Relaxed structures: B2CSe

In a sheet of B2CSe, a fraction x of the Se atoms was replaced by S. Every composition used one cell of 12 atoms with 3 of these sites, and the atoms and the in-plane lattice relaxed.

A sheet of B2CSe, relaxed in PBEsol (GPAW):
12
Lattice="0 5.101 0 -4.4176 -2.5505 0 0 0 15.8081" pbc="T T F"
Se -1.473 -0.85 6.501
Se -2.945 1.7 6.501
Se 0 1.7 6.501
B -2.945 -1.7 7.544
B -1.473 0.85 7.544
B 0 3.401 7.544
C -2.945 -1.7 9.167
C -1.473 0.85 9.167
C 0 3.401 9.167
B -2.945 0 9.298
B 0 0 9.298
B -1.473 2.55 9.298

A sheet of B6C3Se2S, relaxed in PBEsol (GPAW):
12
Lattice="0 5.0356 0 -4.3609 -2.5178 0 0 0 15.7982" pbc="T T F"
Se -1.454 -0.839 6.454
Se -2.907 1.679 6.454
S 0 1.679 6.658
B -2.948 -1.655 7.53
B -1.413 0.863 7.53
B 0 3.31 7.53
C -1.457 0.838 9.154
C -2.904 3.355 9.154
C 0 3.36 9.154
B -2.905 0.001 9.287
B -1.456 2.519 9.287
B 0 5.033 9.287

A sheet of B6C3SeS2, relaxed in PBEsol (GPAW):
12
Lattice="0 4.9791 0 -4.3121 -2.4896 0 0 0 15.778" pbc="T T F"
Se -1.437 -0.83 6.399
S -2.875 1.66 6.608
S 0 1.66 6.608
B -2.913 -1.682 7.506
B -4.273 0.807 7.506
B -1.437 0.875 7.506
C -2.872 -1.658 9.134
C -1.437 0.827 9.134
C -0.003 3.321 9.134
B -2.873 -0.001 9.268
B -0.002 -0.001 9.268
B -1.437 2.491 9.268

A sheet of B2CS, relaxed in PBEsol (GPAW):
12
Lattice="0 4.9305 0 -4.2699 -2.4652 0 0 0 15.7578" pbc="T T F"
S -1.423 -0.822 6.557
S -2.847 1.643 6.557
S 0 1.643 6.557
B -2.847 -1.643 7.48
B -1.423 0.822 7.48
B 0 3.287 7.48
C -2.847 -1.643 9.112
C -1.423 0.822 9.112
C 0 3.287 9.112
B -2.847 0 9.249
B 0 0 9.249
B -1.423 2.465 9.249
